Relaxed structures: Au3Cu

Biaxial strain was applied to Au3Cu in the (100) plane. Positive strain is tensile. The atoms and the rest of the lattice relaxed, so that the only stress is the imposed one.

Au3Cu (I4/mmm), relaxed in vdW-DF3-opt2 (Quantum ESPRESSO):
{"group": "I4/mmm", "cell": {"a": 4.001, "c": 8.055}, "sites": [["Au", "2b", 0, 0, 0.5], ["Au", "4d", 0, 0.5, 0.25], ["Cu", "2a", 0, 0, 0]]}

Au3Cu (I4/mmm), relaxed in optB88-vdW (VASP):
{"group": "I4/mmm", "cell": {"a": 4.04, "c": 8.147}, "sites": [["Au", "2b", 0, 0, 0.5], ["Au", "4d", 0, 0.5, 0.25], ["Cu", "2a", 0, 0, 0]]}

Au3Cu (I4/mmm), relaxed in r2SCAN+D4 (our DFT code):
{"group": "I4/mmm", "cell": {"a": 3.987, "c": 8.042}, "sites": [["Au", "2b", 0, 0, 0.5], ["Au", "4d", 0, 0.5, 0.25], ["Cu", "2a", 0, 0, 0]]}

Au3Cu (I4/mmm), -2.4% biaxial strain in the (100) plane, relaxed in r2SCAN (our DFT code):
{"group": "Immm", "cell": {"a": 3.906, "b": 4.175, "c": 7.873}, "sites": [["Au", "2c", 0, 0, 0.5], ["Au", "4j", 0, 0.5, 0.2574], ["Cu", "2a", 0, 0, 0]]}

Au3Cu (I4/mmm), -2.4% biaxial strain in the (100) plane, relaxed in PBEsol (our DFT code):
{"group": "Immm", "cell": {"a": 3.873, "b": 4.136, "c": 7.797}, "sites": [["Au", "2c", 0, 0, 0.5], ["Au", "4j", 0, 0.5, 0.2567], ["Cu", "2a", 0, 0, 0]]}

Au3Cu (I4/mmm), -2.4% biaxial strain in the (100) plane, relaxed in r2SCAN+D4 (our DFT code):
{"group": "Immm", "cell": {"a": 3.891, "b": 4.158, "c": 7.849}, "sites": [["Au", "2c", 0, 0, 0.5], ["Au", "4j", 0, 0.5, 0.2573], ["Cu", "2a", 0, 0, 0]]}

Au3Cu (I4/mmm), -1.2% biaxial strain in the (100) plane, relaxed in r2SCAN (our DFT code):
{"group": "Immm", "cell": {"a": 3.954, "b": 4.091, "c": 7.97}, "sites": [["Au", "2c", 0, 0, 0.5], ["Au", "4j", 0, 0.5, 0.2538], ["Cu", "2a", 0, 0, 0]]}

Au3Cu (I4/mmm), -1.2% biaxial strain in the (100) plane, relaxed in PBEsol (our DFT code):
{"group": "Immm", "cell": {"a": 3.921, "b": 4.054, "c": 7.893}, "sites": [["Au", "2c", 0, 0, 0.5], ["Au", "4j", 0, 0.5, 0.2534], ["Cu", "2a", 0, 0, 0]]}

Au3Cu (I4/mmm), -1.2% biaxial strain in the (100) plane, relaxed in r2SCAN+D4 (our DFT code):
{"group": "Immm", "cell": {"a": 3.939, "b": 4.075, "c": 7.945}, "sites": [["Au", "2c", 0, 0, 0.5], ["Au", "4j", 0, 0.5, 0.2538], ["Cu", "2a", 0, 0, 0]]}

Au3Cu (I4/mmm), +1.2% biaxial strain in the (100) plane, relaxed in r2SCAN (our DFT code):
{"group": "Immm", "cell": {"a": 3.913, "b": 4.05, "c": 8.164}, "sites": [["Au", "2c", 0, 0, 0.5], ["Au", "4j", 0, 0.5, 0.254], ["Cu", "2a", 0, 0, 0]]}

Au3Cu (I4/mmm), +1.2% biaxial strain in the (100) plane, relaxed in PBEsol (our DFT code):
{"group": "Immm", "cell": {"a": 3.88, "b": 4.016, "c": 8.084}, "sites": [["Au", "2c", 0, 0, 0.5], ["Au", "4j", 0, 0.5, 0.2535], ["Cu", "2a", 0, 0, 0]]}

Au3Cu (I4/mmm), +1.2% biaxial strain in the (100) plane, relaxed in r2SCAN+D4 (our DFT code):
{"group": "Immm", "cell": {"a": 3.898, "b": 4.035, "c": 8.138}, "sites": [["Au", "2c", 0, 0, 0.5], ["Au", "4j", 0, 0.5, 0.2539], ["Cu", "2a", 0, 0, 0]]}

Au3Cu (I4/mmm), +2.4% biaxial strain in the (100) plane, relaxed in r2SCAN (our DFT code):
{"group": "Immm", "cell": {"a": 3.828, "b": 4.098, "c": 8.26}, "sites": [["Au", "2c", 0, 0, 0.5], ["Au", "4j", 0, 0.5, 0.2576], ["Cu", "2a", 0, 0, 0]]}

Au3Cu (I4/mmm), +2.4% biaxial strain in the (100) plane, relaxed in PBEsol (our DFT code):
{"group": "Immm", "cell": {"a": 3.798, "b": 4.064, "c": 8.18}, "sites": [["Au", "2c", 0, 0, 0.5], ["Au", "4j", 0, 0.5, 0.2566], ["Cu", "2a", 0, 0, 0]]}

Au3Cu (I4/mmm), +2.4% biaxial strain in the (100) plane, relaxed in vdW-DF3-opt2 (Quantum ESPRESSO):
{"group": "Immm", "cell": {"a": 3.825, "b": 4.098, "c": 8.248}, "sites": [["Au", "2c", 0, 0, 0.5], ["Au", "4j", 0, 0.5, 0.2574], ["Cu", "2a", 0, 0, 0]]}

Au3Cu (I4/mmm), +2.4% biaxial strain in the (100) plane, relaxed in optB88-vdW (VASP):
{"group": "Immm", "cell": {"a": 3.862, "b": 4.137, "c": 8.343}, "sites": [["Au", "2c", 0, 0, 0.5], ["Au", "4j", 0, 0.5, 0.2579], ["Cu", "2a", 0, 0, 0]]}

Au3Cu (I4/mmm), +2.4% biaxial strain in the (100) plane, relaxed in r2SCAN+D4 (our DFT code):
{"group": "Immm", "cell": {"a": 3.813, "b": 4.082, "c": 8.235}, "sites": [["Au", "2c", 0, 0, 0.5], ["Au", "4j", 0, 0.5, 0.2574], ["Cu", "2a", 0, 0, 0]]}

Au3Cu (I4/mmm), +2.4% biaxial strain in the (100) plane, relaxed in HSE06 (our DFT code):
{"group": "Immm", "cell": {"a": 3.836, "b": 4.096, "c": 8.353}, "sites": [["Au", "2c", 0, 0, 0.5], ["Au", "4j", 0, 0.5, 0.256], ["Cu", "2a", 0, 0, 0]]}

Au3Cu (I4/mmm), +2.4% biaxial strain in the (100) plane, other dimensions held, relaxed in r2SCAN (our DFT code):
{"group": "Immm", "cell": {"a": 4.002, "b": 4.098, "c": 8.26}, "sites": [["Au", "2c", 0, 0, 0.5], ["Au", "4j", 0, 0.5, 0.2531], ["Cu", "2a", 0, 0, 0]]}

Au3Cu (I4/mmm), +2.4% biaxial strain in the (100) plane, other dimensions held, relaxed in PBEsol (our DFT code):
{"group": "Immm", "cell": {"a": 3.969, "b": 4.064, "c": 8.18}, "sites": [["Au", "2c", 0, 0, 0.5], ["Au", "4j", 0, 0.5, 0.2527], ["Cu", "2a", 0, 0, 0]]}

Au3Cu (I4/mmm), +2.4% biaxial strain in the (100) plane, other dimensions held, relaxed in r2SCAN+D4 (our DFT code):
{"group": "Immm", "cell": {"a": 3.987, "b": 4.082, "c": 8.235}, "sites": [["Au", "2c", 0, 0, 0.5], ["Au", "4j", 0, 0.5, 0.253], ["Cu", "2a", 0, 0, 0]]}
